Relaxed structures: Sc2MnAuC

In Sc2MnAuC, every Au atom was replaced by Cu, Pd, Ag or Cd. Each began in the structure of Sc2MnAuC, and the atoms and the lattice relaxed within its symmetry.

Sc2MnAuC (P4/mmm), spin-polarized, not the ground state, relaxed in LDA (our DFT code) (doubtful):
{"group": "P4/mmm", "cell": {"a": 4.462, "c": 3.633}, "sites": [["Au", "1c", 0.5, 0.5, 0], ["C", "1b", 0, 0, 0.5], ["Mn", "1a", 0, 0, 0], ["Sc", "2e", 0, 0.5, 0.5]]}

Sc2MnCuC (P4/mmm), spin-polarized, not the ground state, relaxed in LDA (our DFT code) (doubtful):
{"group": "P4/mmm", "cell": {"a": 4.423, "c": 3.588}, "sites": [["C", "1b", 0, 0, 0.5], ["Cu", "1c", 0.5, 0.5, 0], ["Mn", "1a", 0, 0, 0], ["Sc", "2e", 0, 0.5, 0.5]]}

Sc2MnCuC (P4/mmm), spin-polarized, not the ground state, relaxed in r2SCAN (our DFT code) (doubtful):
{"group": "P4/mmm", "cell": {"a": 4.508, "c": 3.865}, "sites": [["C", "1b", 0, 0, 0.5], ["Cu", "1c", 0.5, 0.5, 0], ["Mn", "1a", 0, 0, 0], ["Sc", "2e", 0, 0.5, 0.5]]}

Sc2MnAgC (P4/mmm), spin-polarized, not the ground state, relaxed in LDA (our DFT code) (doubtful):
{"group": "P4/mmm", "cell": {"a": 4.487, "c": 3.631}, "sites": [["Ag", "1c", 0.5, 0.5, 0], ["C", "1b", 0, 0, 0.5], ["Mn", "1a", 0, 0, 0], ["Sc", "2e", 0, 0.5, 0.5]]}

Sc2MnCdC (P4/mmm), not the ground state, relaxed in LDA (our DFT code) (doubtful):
{"group": "P4/mmm", "cell": {"a": 4.512, "c": 3.681}, "sites": [["C", "1b", 0, 0, 0.5], ["Cd", "1c", 0.5, 0.5, 0], ["Mn", "1a", 0, 0, 0], ["Sc", "2e", 0, 0.5, 0.5]]}

Sc2MnCdC (P4/mmm), not the ground state, relaxed in r2SCAN (our DFT code) (doubtful):
{"group": "P4/mmm", "cell": {"a": 4.619, "c": 3.722}, "sites": [["C", "1b", 0, 0, 0.5], ["Cd", "1c", 0.5, 0.5, 0], ["Mn", "1a", 0, 0, 0], ["Sc", "2e", 0, 0.5, 0.5]]}

Sc2MnCdC (P4/mmm), held on the lattice of Sc2MnAuC, spin-polarized, relaxed in PBEsol (VASP):
{"group": "P4/mmm", "cell": {"a": 4.521, "c": 3.689}, "sites": [["C", "1b", 0, 0, 0.5], ["Cd", "1c", 0.5, 0.5, 0], ["Mn", "1a", 0, 0, 0], ["Sc", "2e", 0, 0.5, 0.5]]}

Sc2MnCdC (P4/mmm), held on the lattice of Sc2MnAuC, spin-polarized, relaxed in LDA (our DFT code):
{"group": "P4/mmm", "cell": {"a": 4.462, "c": 3.633}, "sites": [["C", "1b", 0, 0, 0.5], ["Cd", "1c", 0.5, 0.5, 0], ["Mn", "1a", 0, 0, 0], ["Sc", "2e", 0, 0.5, 0.5]]}

Sc2MnCdC (P4/mmm), held on the lattice of Sc2MnAuC, spin-polarized, relaxed in r2SCAN (our DFT code) (doubtful):
{"group": "P4/mmm", "cell": {"a": 4.534, "c": 3.928}, "sites": [["C", "1b", 0, 0, 0.5], ["Cd", "1c", 0.5, 0.5, 0], ["Mn", "1a", 0, 0, 0], ["Sc", "2e", 0, 0.5, 0.5]]}
